Relaxed structures: ScGe2SbS5

A uniaxial stress strained a sheet of ScGe2SbS5 along a shortest lattice vector. Positive strain is tensile. The atoms and the rest of the lattice relaxed, so that the only stress is the imposed one.

A sheet of ScGe2SbS5, -2% uniaxial strain along a shortest lattice vector, relaxed in PBE:
9
Lattice="3.7628 0 0 -1.8814 3.3965 0 0 0 25.6998" pbc="T T F"
S 1.881 1.181 6.594
Sb 0 0.139 8.056
S 0 2.237 9.938
Ge 1.881 1.304 11.489
S 1.881 3.308 13.089
Ge 0 2.391 14.652
S 1.881 0.931 16.272
Sc 1.881 3.345 17.973
S 0 2.148 19.116

A sheet of ScGe2SbS5, -1% uniaxial strain along a shortest lattice vector, relaxed in PBE:
9
Lattice="3.8012 0 0 -1.9006 3.3786 0 0 0 25.6998" pbc="T T F"
S 1.901 1.142 6.612
Sb 0 0.098 8.068
S 0 2.218 9.945
Ge 1.901 1.284 11.492
S 1.901 3.303 13.091
Ge 0 2.389 14.648
S 1.901 0.96 16.265
Sc 1.901 3.337 17.959
S 0 2.161 19.099

A sheet of ScGe2SbS5, +1% uniaxial strain along a shortest lattice vector, relaxed in PBE:
9
Lattice="3.878 0 0 -1.939 3.3307 0 0 0 25.6998" pbc="T T F"
S 1.939 1.129 6.639
Sb 1.939 3.295 8.088
S 0 2.252 9.959
Ge 1.939 0.998 11.499
S 0 0.049 13.091
Ge 0 2.104 14.643
S 1.939 1.206 16.249
Sc 0 0.024 17.938
S 0 2.266 19.073

A sheet of ScGe2SbS5, +2% uniaxial strain along a shortest lattice vector, relaxed in PBE:
9
Lattice="3.9164 0 0 -1.9582 3.3243 0 0 0 25.6998" pbc="T T F"
S 1.958 1.103 6.661
Sb 1.958 3.266 8.102
S 0 2.243 9.967
Ge 1.958 0.992 11.504
S 0 0.056 13.09
Ge 0 2.106 14.639
S 1.958 1.222 16.238
Sc 0 0.031 17.927
S 0 2.279 19.051

A sheet of ScGe2SbS5, +2% uniaxial strain along a shortest lattice vector, other dimensions held, relaxed in PBE:
9
Lattice="3.9164 0 0 -1.9582 3.3252 0 0 0 25.6998" pbc="T T F"
S 1.958 1.104 6.661
Sb 1.958 3.266 8.102
S 0 2.244 9.967
Ge 1.958 0.99 11.504
S 0 0.056 13.09
Ge 0 2.104 14.639
S 1.958 1.224 16.238
Sc 0 0.032 17.926
S 0 2.28 19.05
